Tetragonal SnPb3F12 from first principles

This crystal was modelled from SnF3 (Fm-3m) by replacing 75% of the Sn by Pb in an ordered pattern.

We optimised the atoms and lattice with plane-wave HSE06 in VASP, keeping the symmetry. We then ran Hartree-Fock (VASP) on the result. For comparison we relaxed it with r2SCAN (VASP) and the machine-learned potential PET-MAD-S 1.6.

Computing times, on virtual CPUs of a shared Intel Xeon server
Method | k-points | One run
HSE06 (VASP) | 3×3×2 | 12 min on 16 CPUs
r2SCAN (VASP) | 4×4×3 | 3.5 min on 8 CPUs
Hartree-Fock (VASP) | 2×2×2 | 3.5 min on 16 CPUs
PET-MAD-S 1.6 | n/a | under 1 s on 1 CPU
One run is the wall time to compute the 16-atom cell from scratch, at fixed geometry with those k-points, plus any analysis of its bands, orbitals and charges, which differs between methods. Semilocal runs correct the energies, forces and stresses of HSE06 (VASP) for a coarse k-mesh, and a single run's time leaves them out.

Spin-orbit coupling is left out of the properties listed below, though the crystal holds Pb. Hartree-Fock is exact exchange with no correlation, and so no screening. Hartree-Fock typically makes a semiconductor's gap 5.9 eV too wide. The HSE06 k-mesh is coarse, which can put its gap about 0.05 eV off.

The crystal is tetragonal, P4/mmm (No. 123), with a = 6.322 Å, c = 8.942 Å. Its sites are F 4k (0.231, 0.231, 1/2), 4j (0.278, 0.278, 0), 2g (0, 0, 0.269), 2h (1/2, 1/2, 0.222); Pb 1a (0, 0, 0), 1d (1/2, 1/2, 1/2), 1b (0, 0, 1/2); Sn 1c (1/2, 1/2, 0). Sn has 6 F at 1.98 Å; Pb has 6 F at 2.06 to 2.49 Å.

Band gap (eV): HSE06 gives 3.37, r2SCAN gives 2.26, Hartree-Fock gives 10.50
Volume per atom (Å³): HSE06 gives 22.34, r2SCAN gives 22.19, PET-MAD-S 1.6 gives 22.45
Harmonic-mean electron mass (m_e): r2SCAN gives 0.457
Harmonic-mean hole mass (m_e): r2SCAN gives 0.85

In HSE06 the gap is indirect. LMBJ in the program VASP has no result, as it failed a test of convergence.

At 0 K, PET-MAD-S 1.6 finds it unstable, with imaginary vibration at the zone centre (down to 50i cm⁻¹). Its HSE06 energy of mixing from SnF3 and PbF3 in the Fm-3m structure is −119 meV/atom.